Relaxed structures: MgZnNI

In MgZnNI, every Mg atom was replaced by Ca, Cu or Cd. Each began in the structure of MgZnNI, and the atoms and the lattice relaxed within its symmetry.

MgZnNI (R3m), unstable to distortion according to a learned potential, relaxed in r2SCAN (VASP):
{"group": "R3m", "cell": {"a": 3.497, "c": 19.37}, "sites": [["I", "3a", 0, 0, 0.2456], ["Mg", "3a", 0, 0, 0.4683], ["N", "3a", 0, 0, 0.7469], ["Zn", "3a", 0, 0, 0.0392]]}

CaZnNI (R3m), unstable to distortion according to a learned potential, relaxed in r2SCAN (VASP):
{"group": "R3m", "cell": {"a": 3.639, "c": 20.422}, "sites": [["Ca", "3a", 0, 0, 0.4705], ["I", "3a", 0, 0, 0.2509], ["N", "3a", 0, 0, 0.7405], ["Zn", "3a", 0, 0, 0.038]]}

CuZnNI (R3m), unstable to distortion according to a learned potential, relaxed in r2SCAN (VASP):
{"group": "R3m", "cell": {"a": 3.393, "c": 20.467}, "sites": [["Cu", "3a", 0, 0, 0.4685], ["I", "3a", 0, 0, 0.2362], ["N", "3a", 0, 0, 0.7446], ["Zn", "3a", 0, 0, 0.0507]]}

CuZnNI (R3m), unstable to distortion according to a learned potential, relaxed in PBE (VASP):
{"group": "R3m", "cell": {"a": 3.416, "c": 21.379}, "sites": [["Cu", "3a", 0, 0, 0.4699], ["I", "3a", 0, 0, 0.2319], ["N", "3a", 0, 0, 0.7445], ["Zn", "3a", 0, 0, 0.0537]]}

CdZnNI (R3m), unstable to distortion according to a learned potential, relaxed in r2SCAN (VASP):
{"group": "R3m", "cell": {"a": 3.597, "c": 20.371}, "sites": [["Cd", "3a", 0, 0, 0.527], ["I", "3a", 0, 0, 0.7525], ["N", "3a", 0, 0, 0.2622], ["Zn", "3a", 0, 0, 0.9583]]}

CdZnNI (R3m), unstable to distortion according to a learned potential, relaxed in PBE (VASP):
{"group": "R3m", "cell": {"a": 3.616, "c": 21.062}, "sites": [["Cd", "3a", 0, 0, 0.5263], ["I", "3a", 0, 0, 0.7552], ["N", "3a", 0, 0, 0.2629], ["Zn", "3a", 0, 0, 0.9556]]}

CdZnNI (R3m), held on the lattice of MgZnNI, relaxed in r2SCAN (VASP):
{"group": "R3m", "cell": {"a": 3.497, "c": 19.368}, "sites": [["Cd", "3a", 0, 0, 0.5273], ["I", "3a", 0, 0, 0.7469], ["N", "3a", 0, 0, 0.262], ["Zn", "3a", 0, 0, 0.9638]]}

CdZnNI (R3m), held on the lattice of MgZnNI, relaxed in PBE (VASP):
{"group": "R3m", "cell": {"a": 3.521, "c": 19.62}, "sites": [["Cd", "3a", 0, 0, 0.473], ["I", "3a", 0, 0, 0.2532], ["N", "3a", 0, 0, 0.7376], ["Zn", "3a", 0, 0, 0.0362]]}
